Computed properties of LuAgAs4O12 (P-1)

LuAgAs4O12 was modelled from LuAgV4O12 (P-1; itself made from CaV2O6 by substitution) by replacing V by As.

How was it computed?
Structure relaxed by PBEsol in a DFT program. Also run on that structure: r2SCAN. Relaxed separately: the machine-learned potential PET-MAD-S 1.6.

Computing times, on virtual CPUs of a shared Intel Xeon (Granite Rapids) server
Method | k-points | One run
PBEsol | 7×5×5 | 4.5 min on 2 CPUs
r2SCAN | 7×5×5 | 4.4 min on 2 CPUs
PET-MAD-S 1.6 | n/a | under 1 s on 1 CPU
One run is the wall time to compute the 18-atom cell from scratch, at fixed geometry with those k-points, plus any analysis of its bands, orbitals and charges, which differs between methods.

A machine-learned potential finds that this structure, once disturbed, distorts and gains at least 66 meV per atom.

What does the calculation predict?
Band gap (eV): PBEsol gives 0.59, r2SCAN gives 0.94
Formation energy (eV/atom): PBEsol gives −1.377
Volume per atom (Å³): PBEsol gives 14.04, PET-MAD-S 1.6 gives 13.90
Bulk modulus (GPa): PET-MAD-S 1.6 gives 43
Harmonic-mean electron mass (m_e): PBEsol gives 0.430

In PBEsol the gap is indirect; the valence edge is mainly Ag d and O p.

What is known of its stability?
At 0 K, PET-MAD-S 1.6 finds it unstable, with imaginary vibration at the zone centre (down to 141i cm⁻¹).

Where are the atoms?
data_LuAgAs4O12
_symmetry_space_group_name_H-M 'P-1'
_symmetry_Int_Tables_number 2
_cell_length_a 5.572
_cell_length_b 6.561
_cell_length_c 7.555
_cell_angle_alpha 82.7
_cell_angle_beta 69.01
_cell_angle_gamma 79.07
loop_
_atom_site_label
_atom_site_fract_x
_atom_site_fract_y
_atom_site_fract_z
O1 0.1491 0.3915 0.3826
O2 0.4237 0.5803 0.1406
O3 0.5879 0.1291 0.1525
O4 0.1281 0.2707 0.0596
O5 0.0148 0.1547 0.718
O6 0.6578 0.274 0.5044
As1 0.3671 0.3247 0.1179
As2 0.1558 0.6697 0.39
Ag1 0.5 0 0.5
Lu1 0 0 0